SrNiCuZn (R3m)

SrNiCuZn was modelled from SrNiCuGa (R3m) by replacing Ga by Zn.

r2SCAN: meta-GGA DFT (our DFT code), gave the structure
PBEsol: plane-wave DFT (our DFT code), relaxed for itself

Computing times, on virtual CPUs of a shared AMD EPYC server
Method | k-points | One run
r2SCAN (our DFT code) | 10×10×10 | 68 s on 1 CPU
PBEsol (our DFT code) | 10×10×10 | 46 s on 1 CPU
SCAN (VASP) | 10×10×10 | not given
r2SCAN-L (VASP) | 10×10×10 | not given
HSE06 (our DFT code) | 8×8×8 | 63 s on 4 CPUs
PBEsol+DMFT (w2dynamics) | 12×12×12 | not given
One run is the wall time to compute the 4-atom cell from scratch, at fixed geometry with those k-points, plus any analysis of its bands, orbitals and charges, which differs between methods. DMFT's k-points and times are for primitive cells, which can have fewer atoms, and one run covers its bands and all the iterations of its loop.

The properties listed below are for a state with no moment on Ni. The plasma energy is the unscreened one, from the bands' slopes on the Fermi surface, which was sampled on a fine grid of its own, and not on the k-mesh. It is not the plasmon's energy, which is shifted by transitions between bands. Among metals that have been measured, Drude fits to optical data mostly come within 10% of such values for simple and noble metals. They are up to about 40% lower for transition metals and their compounds, and lower still for strongly correlated ones. The mean over directions is a root mean square, and can be far from the value in any one direction: here the values in the basal plane and along c differ by a factor of up to 2.3. The resistivity is only the part that phonons cause in a perfect, ordered crystal, by the Boltzmann equation with harmonic phonons and no thermal expansion. In tests, half of 74 compounds measured 1.1 to 2 times r2SCAN's value, or 1.2 to 2.1 times PBEsol's, in part from their defects. A quarter measured more, carbides often several times as much, and a few about a third less than was computed. The mean over directions is the inverse of the mean conductivity, and is near a polycrystal's value.

data_SrNiCuZn
_symmetry_space_group_name_H-M 'R3m'
_symmetry_Int_Tables_number 160
_cell_length_a 4.187
_cell_length_b 4.187
_cell_length_c 15.7
_cell_angle_alpha 90
_cell_angle_beta 90
_cell_angle_gamma 120
loop_
_atom_site_label
_atom_site_fract_x
_atom_site_fract_y
_atom_site_fract_z
Ni1 0 0 0.187
Cu1 0 0 0.8132
Zn1 0 0 0.5062
Sr1 0 0 0.0005

At 0 K, r2SCAN finds no imaginary vibration in a supercell of 256 atoms.

Property | Method and value
Formation energy (eV/atom) | r2SCAN gives −0.166, PBEsol gives −0.152
Volume per atom (Å³) | r2SCAN gives 19.86, PBEsol gives 19.38
Resistivity from phonons at 300 K (mean over directions), in μΩ cm | r2SCAN gives 11.9, PBEsol gives 12.1
Drude plasma energy (mean over directions), in eV | r2SCAN gives 4.82, PBEsol gives 4.85

It has no band gap in r2SCAN. It has none in HSE06 either. Dynamical mean-field theory (PBEsol+DMFT in w2dynamics; U = 8.5 eV and J = 0.93 eV on Ni d) describes the paramagnet at 600 K. Such results depend on U and J. The paramagnet is a Fermi liquid. It has a mass enhancement of 1.1 and no large unscreened d moment.